Relaxed structures: Ag2Ga2SeTe3

In Ag2Ga2SeTe3, one Te atom in 12 (site 2 of 2) was replaced by P or Sb. All runs used one cell of 32 atoms, in which the atoms and the lattice relaxed.

Ag2Ga2SeTe3 (C2), relaxed in r2SCAN+D3(BJ)-ATM:
{"group": "C2", "cell": {"a": 13.207, "b": 6.297, "c": 6.214, "beta": 117.06}, "sites": [["Ag", "4c", 0.1182, 0.0011, 0.8576], ["Ga", "4c", 0.1216, 0.479, 0.3821], ["Se", "2b", 0, 0.2679, 0.5], ["Te", "2a", 0, 0.7124, 0], ["Te", "4c", 0.2498, 0.7357, 0.7332]]}

P substituting for Te (site 2 of 2) in Ag2Ga2SeTe3 (C2), 1 in 12, relaxed in r2SCAN:
32
Lattice="2.8131 6.2366 -5.543 -2.8196 6.244 5.5481 13.1944 -0.0066 -0.0717" pbc="T T T"
Ag 14.046 6.174 -4.822
Te 5.305 7.718 -4.098
Ga 10.044 6.278 -3.303
Se 8.055 4.875 -2.796
Se 14.545 7.864 -2.841
Ga 12.657 2.999 -2.208
Ga 12.47 9.044 -2.158
Ga 6.077 6.129 -2.132
P 10.676 7.697 -1.587
Te 4.05 4.581 -1.49
Te 4.038 10.827 -1.476
Ag 8.844 9.138 -0.881
Ag 8.56 3.181 -0.828
Ag 1.964 6.237 -0.778
Te 13.124 4.49 -0.08
Te 13.164 10.612 -0.113
Te 6.617 1.365 0.004
Te 6.621 7.609 -0.023
Ag 11.115 6.425 0.447
Ag 4.614 3.134 0.797
Ag 4.658 9.405 0.823
Te 9.077 10.818 1.392
Te 9.197 4.603 1.461
Te 2.58 7.703 1.494
Ga 0.45 2.997 2.118
Ga 7.14 6.089 2.077
Ga 0.506 9.21 2.107
Se 11.748 7.869 2.657
Se 5.237 4.737 2.806
Ga 3.296 6.093 3.459
Te 7.817 7.716 4.031
Ag -0.902 6.228 4.733

P substituting for Te (site 2 of 2) in Ag2Ga2SeTe3 (C2), 1 in 12, relaxed in PBEsol:
32
Lattice="2.7759 6.1385 -5.4595 -2.7811 6.1475 5.467 13.1902 -0.0053 0.0173" pbc="T T T"
Ag 14.003 6.087 -4.667
Te 5.296 7.595 -4.044
Ga 10.021 6.183 -3.183
Se 8.04 4.756 -2.711
Se 14.518 7.705 -2.702
Ga 12.643 2.949 -2.103
Ga 6.063 6.028 -2.066
Ga 12.443 8.903 -2.041
Te 4.021 4.514 -1.415
P 10.636 7.585 -1.449
Te 4.013 10.664 -1.406
Ag 8.557 3.128 -0.757
Ag 8.807 9.015 -0.816
Ag 1.954 6.138 -0.749
Te 13.121 4.448 0.01
Te 6.622 7.529 0.019
Te 13.156 10.491 -0.026
Te 6.62 1.374 0.051
Ag 11.135 6.316 0.537
Ag 4.62 3.079 0.816
Ag 4.665 9.262 0.839
Te 9.098 10.653 1.409
Te 9.226 4.536 1.475
Te 2.606 7.593 1.462
Ga 0.468 2.943 2.1
Ga 7.157 5.993 2.097
Ga 0.523 9.071 2.086
Se 11.769 7.705 2.7
Se 5.253 4.625 2.801
Ga 3.319 6 3.437
Te 7.829 7.598 4.064
Ag -0.866 6.133 4.671

P substituting for Te (site 2 of 2) in Ag2Ga2SeTe3 (C2), 1 in 12, relaxed in r2SCAN+D3(BJ)-ATM:
32
Lattice="2.804 6.2064 -5.5156 -2.8108 6.2191 5.5266 13.1331 -0.007 -0.0812" pbc="T T T"
Ag 13.984 6.139 -4.801
Te 5.283 7.682 -4.084
Ga 10.003 6.246 -3.293
Se 8.019 4.853 -2.785
Se 14.48 7.827 -2.837
Ga 12.598 2.985 -2.205
Ga 12.416 9.001 -2.154
Ga 6.049 6.103 -2.123
P 10.628 7.663 -1.585
Te 4.032 4.561 -1.481
Te 4.019 10.777 -1.463
Ag 8.802 9.095 -0.884
Ag 8.521 3.165 -0.831
Ag 1.953 6.209 -0.776
Te 13.059 4.475 -0.088
Te 13.103 10.565 -0.119
Te 6.585 1.363 0
Te 6.588 7.58 -0.024
Ag 11.062 6.401 0.446
Ag 4.592 3.123 0.798
Ag 4.637 9.365 0.828
Te 9.156 4.585 1.447
Te 9.028 10.766 1.377
Te 2.567 7.667 1.485
Ga 0.448 2.987 2.107
Ga 7.107 6.063 2.065
Ga 0.506 9.169 2.102
Se 11.692 7.835 2.639
Se 5.211 4.716 2.796
Ga 3.279 6.067 3.445
Te 7.778 7.681 4.013
Ag -0.904 6.201 4.71

Sb substituting for Te (site 2 of 2) in Ag2Ga2SeTe3 (C2), 1 in 12, spin-polarized, relaxed in r2SCAN:
32
Lattice="2.8481 6.2999 -5.5518 -2.7937 6.3076 5.5881 13.2978 0.059 -0.03" pbc="T T T"
Ag 14.193 6.35 -4.793
Te 12.054 4.715 -4.105
Te 5.441 7.839 -4.084
Ga 10.024 6.259 -3.374
Se 8.069 4.849 -2.835
Se 14.757 8.064 -2.826
Ga 12.751 3.098 -2.168
Ga 6.141 6.176 -2.158
Ga 12.748 9.285 -2.09
Te 4.107 4.652 -1.502
Sb 10.719 7.796 -1.373
Ag 8.618 3.212 -0.81
Ag 2.013 6.323 -0.809
Ag 8.634 9.463 -0.726
Te 13.288 4.606 -0.051
Te 6.673 1.353 -0.025
Te 6.659 7.638 -0.008
Te 0.075 10.8 -0.002
Ag 4.718 3.19 0.775
Ag 4.687 9.465 0.784
Ag 11.324 6.377 0.887
Te 9.242 4.647 1.489
Te 2.607 7.778 1.488
Ga 0.54 3.057 2.115
Ga 7.24 6.199 2.134
Ga 0.595 9.353 2.128
Se 5.303 4.838 2.794
Se -1.359 8.039 2.838
Ga 3.341 6.178 3.454
Te 1.282 4.661 4.067
Te 7.94 7.848 4.068
Ag -0.799 6.332 4.813

Sb substituting for Te (site 2 of 2) in Ag2Ga2SeTe3 (C2), 1 in 12, spin-polarized, relaxed in PBEsol (doubtful):
32
Lattice="2.7851 6.1959 -5.4477 -2.7462 6.1883 5.4587 13.3512 0.0409 0.1295" pbc="T T T"
Ag 14.183 6.234 -4.567
Te 5.44 7.695 -3.993
Te 12.068 4.635 -3.933
Ga 9.997 6.151 -3.201
Se 8.062 4.706 -2.699
Se 14.767 7.866 -2.617
Ga 6.132 6.058 -2.053
Ga 12.777 3.022 -1.99
Ga 12.753 9.104 -1.908
Te 4.076 4.57 -1.401
Sb 10.705 7.661 -1.197
Ag 1.99 6.205 -0.793
Ag 8.646 3.148 -0.696
Ag 8.665 9.322 -0.65
Te 0.063 10.657 -0.018
Te 6.704 1.352 0.05
Te 13.35 4.521 0.115
Te 6.692 7.546 0.061
Ag 4.752 3.121 0.803
Ag 4.704 9.288 0.799
Ag 11.38 6.233 0.968
Te 2.632 7.643 1.44
Te 9.313 4.556 1.54
Ga 0.578 2.975 2.086
Ga 0.604 9.18 2.086
Ga 7.281 6.075 2.173
Se 5.332 4.707 2.792
Se -1.342 7.835 2.757
Ga 3.374 6.063 3.411
Te 1.312 4.57 4.043
Te 7.992 7.692 4.123
Ag -0.744 6.22 4.715

Sb substituting for Te (site 2 of 2) in Ag2Ga2SeTe3 (C2), 1 in 12, spin-polarized, relaxed in r2SCAN+D3(BJ)-ATM:
32
Lattice="2.8351 6.2724 -5.5233 -2.7803 6.2808 5.5606 13.2323 0.0595 -0.0314" pbc="T T T"
Ag 14.129 6.324 -4.768
Te 11.996 4.697 -4.09
Te 5.418 7.806 -4.066
Ga 9.979 6.234 -3.353
Se 8.031 4.826 -2.824
Se 14.685 8.028 -2.814
Ga 12.687 3.087 -2.159
Ga 6.111 6.149 -2.149
Ga 12.681 9.241 -2.079
Te 4.086 4.633 -1.493
Sb 10.663 7.761 -1.357
Ag 8.571 3.2 -0.81
Ag 2 6.296 -0.808
Ag 8.586 9.422 -0.724
Te 13.222 4.59 -0.052
Te 6.642 1.348 -0.025
Te 6.624 7.606 -0.008
Te 0.075 10.755 -0.004
Ag 4.7 3.178 0.772
Ag 4.666 9.425 0.782
Ag 11.271 6.35 0.892
Te 9.199 4.625 1.479
Te 2.595 7.744 1.478
Ga 0.538 3.044 2.102
Ga 7.206 6.172 2.124
Ga 0.594 9.314 2.117
Se 5.277 4.815 2.779
Se -1.351 8.005 2.828
Ga 3.324 6.15 3.435
Te 1.274 4.641 4.048
Te 7.899 7.816 4.05
Ag -0.798 6.306 4.787
